Relaxed structures from a DFT study of B on O's site in HfO2 (P21/c)

They can include metastable forms and reference structures, such as a clean host or a free molecule. Learned potentials proposed many of the starting structures, and made any amorphous part.

A periodic cell (BHf24O47, charge -3), relaxed in DD-RSH-CAM:
72
Lattice="5.9776 -5.1817 -5.2301 5.9776 5.1817 -5.2301 3.3847 0 10.4407" pbc="T T T"
O 8.515 0.893 -7.043
Hf 10.345 -0.157 -6.773
Hf 7.327 -2.801 -6.298
Hf 7.349 2.395 -6.295
O 9.02 -1.691 -6.031
O 10.701 1.353 -5.304
O 11.289 -1.288 -5.121
O 6.213 -1.233 -5.135
O 6.186 3.927 -5.132
O 8.012 -3.44 -4.404
O 8.004 1.786 -4.37
Hf 9.751 -2.371 -4.157
Hf 9.794 2.828 -4.108
Hf 12.125 0.25 -3.9
Hf 6.864 0.211 -3.694
O 8.585 -0.852 -3.43
O 5.166 -3.803 -2.832
O 5.296 1.279 -2.775
O 10.412 1.311 -2.73
O 5.674 3.692 -2.622
O 10.886 -1.351 -2.53
O 5.776 -1.338 -2.53
O 12.737 0.838 -1.868
O 7.565 0.801 -1.785
O 2.517 0.893 -1.822
Hf 9.351 -0.218 -1.558
Hf 4.253 -0.185 -1.538
Hf 14.452 -0.203 -1.541
B 7.111 -4.883 -1.265
Hf 6.557 2.487 -1.095
Hf 6.416 -2.825 -1.047
O 8.49 3.067 -0.923
O 8.199 -1.765 -0.834
O 3.041 -1.681 -0.789
O 10.051 1.181 -0.1
O 4.907 1.305 -0.142
O 10.488 -1.275 0.099
O 5.307 -1.17 0.104
O 12.297 1.73 0.74
O 7.165 1.816 0.83
O 7.025 -3.143 1.011
Hf 8.892 -2.355 1.068
Hf 8.969 2.756 1.073
Hf 5.992 0.241 1.511
Hf 11.176 0.206 1.522
O 7.805 -0.724 1.734
Hf 0.899 0.178 1.675
O 7.817 4.333 1.732
O 12.836 -0.878 1.769
O 2.667 -0.79 1.793
O 9.564 -3.846 2.468
O 4.442 1.332 2.49
O 9.598 1.34 2.492
O 5.004 -1.369 2.671
O 10.029 -1.34 2.708
O 10.059 3.851 2.735
O 6.755 0.881 3.4
Hf 8.471 -0.197 3.658
Hf 3.218 -0.224 3.755
Hf 5.572 -2.83 4.068
Hf 5.54 2.371 4.109
O 7.297 -1.716 4.344
O 7.278 3.454 4.368
O 9.097 -3.886 5.037
O 4.017 1.275 5.129
O 9.136 1.256 5.069
O 4.533 -1.262 5.372
O 6.316 1.697 5.986
Hf 8.031 -2.364 6.256
Hf 8.025 2.777 6.252
Hf 5.138 0.213 6.736
O 6.852 -0.871 7.021

A periodic cell (BHf24O47, charge +4, net moment 1 μB), relaxed in HSE06:
72
Lattice="5.9776 -5.1817 -5.2301 5.9776 5.1817 -5.2301 3.3847 0 10.4407" pbc="T T T"
O 8.432 0.802 -6.995
Hf 10.136 -0.289 -6.717
Hf 7.3 2.366 -6.324
O 9.013 -1.853 -5.931
O 6.233 -1.213 -5.191
O 10.751 1.188 -5.24
O 11.362 -1.29 -5.126
O 6.187 3.914 -5.107
O 7.996 1.77 -4.369
Hf 9.934 -2.446 -4.124
Hf 9.713 2.796 -4.104
Hf 6.771 0.323 -3.774
O 7.893 -3.157 -3.669
Hf 12.004 0.164 -3.679
O 8.496 -0.915 -3.443
B 7.696 -1.975 -2.825
O 6.214 -1.556 -2.699
O 5.273 1.282 -2.695
O 10.395 1.281 -2.692
O 5.304 -3.917 -2.601
O 10.88 -1.351 -2.537
O 5.78 3.814 -2.506
O 12.782 0.893 -1.861
O 7.595 0.801 -1.801
O 2.439 0.821 -1.648
Hf 4.122 -0.166 -1.466
Hf 14.457 -0.248 -1.527
Hf 9.369 -0.147 -1.526
O 8.144 -2.05 -1.405
Hf 6.48 2.353 -1.085
Hf 6.228 -2.894 -0.973
O 3.062 -1.77 -0.778
O 8.182 3.462 -0.83
O 4.863 1.235 -0.061
O 10.016 1.242 -0.107
O 5.369 -1.305 0.043
O 10.31 -1.3 0.058
O 7.223 -3.549 0.673
O 7.192 1.701 0.789
O 12.35 1.659 0.794
Hf 8.942 -2.505 1.1
Hf 8.909 2.782 1.086
Hf 6.06 0.172 1.519
Hf 11.109 0.188 1.515
Hf 0.815 0.106 1.591
O 7.739 -0.954 1.707
O 2.62 -0.749 1.811
O 7.737 4.268 1.839
O 12.787 -0.937 1.862
O 9.582 -3.878 2.492
O 4.477 1.288 2.524
O 9.554 1.305 2.478
O 4.917 -1.381 2.705
O 10.029 -1.382 2.67
O 10.059 3.825 2.723
O 6.759 0.837 3.393
Hf 3.443 -0.266 3.716
Hf 8.47 -0.213 3.653
Hf 5.606 -2.839 4.144
Hf 10.632 -2.719 4.079
Hf 5.568 2.341 4.141
O 7.319 -1.746 4.421
O 7.233 3.486 4.453
O 3.995 1.2 5.116
O 9.08 1.278 5.085
O 9.256 -3.915 5.164
O 4.542 -1.288 5.344
O 6.284 1.682 6.044
Hf 8.061 -2.427 6.25
Hf 7.986 2.79 6.302
Hf 5.172 0.143 6.766
O 7.001 -0.882 7.103

A periodic cell (BHf24O47, charge +4, net moment 1 μB), relaxed in DD-RSH-CAM:
72
Lattice="5.9776 -5.1817 -5.2301 5.9776 5.1817 -5.2301 3.3847 0 10.4407" pbc="T T T"
O 8.441 0.816 -7.01
Hf 10.131 -0.285 -6.718
Hf 7.306 2.369 -6.324
O 9.008 -1.844 -5.919
O 6.221 -1.214 -5.193
O 10.76 1.192 -5.241
O 11.352 -1.292 -5.123
O 6.171 3.912 -5.106
O 8.004 1.758 -4.384
Hf 9.924 -2.451 -4.122
Hf 9.711 2.795 -4.105
Hf 6.778 0.318 -3.775
O 7.894 -3.157 -3.664
Hf 12.008 0.162 -3.68
O 8.487 -0.924 -3.434
B 7.694 -1.971 -2.819
O 6.218 -1.559 -2.704
O 5.283 1.28 -2.699
O 10.404 1.276 -2.693
O 5.315 -3.922 -2.6
O 10.868 -1.349 -2.539
O 5.769 3.817 -2.505
O 12.787 0.903 -1.875
O 7.604 0.816 -1.817
O 2.445 0.837 -1.666
Hf 4.115 -0.158 -1.462
Hf 14.451 -0.247 -1.527
Hf 9.367 -0.143 -1.532
O 8.136 -2.048 -1.418
Hf 6.484 2.357 -1.083
Hf 6.227 -2.887 -0.974
O 3.05 -1.749 -0.759
O 8.18 3.466 -0.816
O 4.87 1.24 -0.061
O 10.029 1.24 -0.111
O 5.359 -1.303 0.043
O 10.295 -1.303 0.058
O 7.224 -3.549 0.665
O 12.36 1.646 0.778
O 7.199 1.688 0.775
Hf 8.938 -2.509 1.105
Hf 8.906 2.779 1.087
Hf 6.061 0.17 1.524
Hf 11.116 0.187 1.516
Hf 0.813 0.106 1.581
O 7.734 -0.961 1.72
O 2.609 -0.76 1.831
O 7.731 4.257 1.85
O 12.779 -0.952 1.877
O 9.593 -3.879 2.489
O 4.487 1.287 2.523
O 9.565 1.302 2.475
O 4.91 -1.384 2.706
O 10.021 -1.381 2.674
O 10.049 3.828 2.727
O 6.768 0.848 3.38
Hf 3.451 -0.272 3.719
Hf 8.467 -0.21 3.655
Hf 5.614 -2.835 4.145
Hf 10.635 -2.716 4.083
Hf 5.57 2.34 4.14
O 7.313 -1.735 4.434
O 7.222 3.495 4.464
O 4.004 1.201 5.116
O 9.093 1.28 5.084
O 9.264 -3.912 5.158
O 4.534 -1.292 5.35
O 6.29 1.668 6.03
Hf 8.064 -2.43 6.246
Hf 7.979 2.788 6.298
Hf 5.178 0.136 6.767
O 7.002 -0.895 7.118

A periodic cell (BHf24O47, charge +4, atomic moments summing to 0.6 μB), relaxed in r2SCAN:
72
Lattice="5.9776 -5.1817 -5.2301 5.9776 5.1817 -5.2301 3.3847 0 10.4407" pbc="T T T"
O 8.434 0.805 -6.994
Hf 10.132 -0.289 -6.719
Hf 7.301 2.366 -6.325
O 9.014 -1.85 -5.932
O 6.235 -1.211 -5.193
O 10.746 1.186 -5.238
O 11.363 -1.289 -5.121
O 6.183 3.912 -5.111
O 7.996 1.77 -4.368
Hf 9.931 -2.448 -4.124
Hf 9.712 2.8 -4.106
Hf 6.775 0.32 -3.773
O 7.893 -3.165 -3.664
Hf 12.007 0.167 -3.677
O 8.5 -0.913 -3.443
B 7.693 -1.98 -2.826
O 6.207 -1.556 -2.698
O 5.275 1.283 -2.7
O 10.393 1.281 -2.691
O 5.308 -3.921 -2.598
O 10.884 -1.351 -2.537
O 5.784 3.814 -2.505
O 12.78 0.893 -1.857
O 7.597 0.805 -1.798
O 2.439 0.825 -1.651
Hf 14.453 -0.251 -1.531
Hf 4.117 -0.165 -1.468
Hf 9.368 -0.149 -1.53
O 8.137 -2.048 -1.391
Hf 6.483 2.35 -1.083
Hf 6.217 -2.884 -0.965
O 3.058 -1.767 -0.777
O 8.184 3.462 -0.832
O 4.861 1.238 -0.064
O 10.016 1.239 -0.11
O 5.368 -1.298 0.048
O 10.313 -1.3 0.059
O 7.219 -3.547 0.676
O 7.193 1.702 0.792
O 12.352 1.657 0.796
Hf 8.94 -2.503 1.095
Hf 8.909 2.785 1.085
Hf 6.061 0.176 1.522
Hf 11.113 0.19 1.517
Hf 0.812 0.106 1.574
O 7.739 -0.953 1.705
O 2.613 -0.753 1.815
O 7.737 4.268 1.832
O 12.789 -0.938 1.86
O 9.581 -3.876 2.488
O 4.477 1.289 2.523
O 9.554 1.304 2.475
O 4.923 -1.387 2.705
O 10.034 -1.384 2.672
O 10.059 3.826 2.725
O 6.762 0.837 3.396
Hf 3.461 -0.277 3.715
Hf 8.47 -0.215 3.653
Hf 5.609 -2.837 4.148
Hf 10.632 -2.721 4.088
Hf 5.57 2.337 4.139
O 7.321 -1.746 4.419
O 7.231 3.484 4.448
O 3.994 1.198 5.115
O 9.081 1.276 5.085
O 9.247 -3.914 5.155
O 4.548 -1.29 5.352
O 6.284 1.681 6.045
Hf 8.061 -2.426 6.247
Hf 7.983 2.792 6.297
Hf 5.173 0.142 6.766
O 7 -0.884 7.101

A periodic cell (BHf24O47, charge +2, atomic moments summing to 0.6 μB), relaxed in r2SCAN:
72
Lattice="5.9776 -5.1817 -5.2301 5.9776 5.1817 -5.2301 3.3847 0 10.4407" pbc="T T T"
O 8.474 0.875 -7.028
Hf 10.169 -0.251 -6.757
Hf 7.312 -2.792 -6.293
Hf 7.305 2.365 -6.298
O 9.022 -1.739 -6.019
O 10.794 1.247 -5.328
O 6.226 -1.256 -5.08
O 11.339 -1.257 -5.139
O 6.189 3.934 -5.109
O 8.04 -3.471 -4.423
O 8.002 1.75 -4.37
Hf 9.752 -2.379 -4.117
Hf 9.722 2.788 -4.119
Hf 6.861 0.203 -3.681
Hf 11.986 0.205 -3.717
O 8.615 -0.816 -3.452
O 5.361 -3.873 -2.69
O 5.286 1.343 -2.727
O 10.392 1.298 -2.714
O 5.798 -1.342 -2.466
O 10.989 -1.301 -2.542
O 5.797 3.866 -2.51
O 7.834 -3.961 -1.819
O 2.516 0.861 -1.764
O 12.749 0.89 -1.833
O 7.573 0.748 -1.714
Hf 9.366 -0.227 -1.576
Hf 14.44 -0.222 -1.553
Hf 4.237 -0.196 -1.483
B 8.708 -2.912 -1.272
Hf 6.437 2.383 -1.096
Hf 6.262 -2.779 -1.027
O 3.05 -1.721 -0.77
O 8.158 3.487 -0.843
O 9.666 -3.67 -0.397
O 4.89 1.266 -0.12
O 10.003 1.308 -0.129
O 5.364 -1.254 0.118
O 10.333 -1.218 0.108
O 7.127 -3.395 0.819
O 12.31 1.721 0.804
O 7.191 1.774 0.805
Hf 8.909 2.827 1.069
Hf 8.874 -2.37 1.202
Hf 0.858 0.208 1.472
Hf 11.093 0.236 1.519
Hf 6.044 0.254 1.492
O 2.572 -0.858 1.843
O 12.799 -0.897 1.806
O 7.738 -0.836 1.765
O 7.751 4.343 1.784
O 4.492 1.284 2.441
O 9.581 -3.862 2.456
O 9.544 1.346 2.488
O 4.926 -1.38 2.711
O 10.053 3.835 2.732
O 10.025 -1.325 2.756
O 6.748 0.883 3.402
Hf 3.425 -0.302 3.64
Hf 8.465 -0.187 3.711
Hf 5.611 -2.83 4.135
Hf 5.58 2.41 4.071
O 7.302 -1.705 4.43
O 7.271 3.472 4.414
O 9.114 -3.926 5.095
O 9.095 1.262 5.11
O 4.486 -1.118 5.323
O 6.173 1.721 5.98
Hf 8.055 -2.387 6.302
Hf 7.994 2.799 6.3
Hf 5.22 0.154 6.848
O 6.897 -0.885 7.068
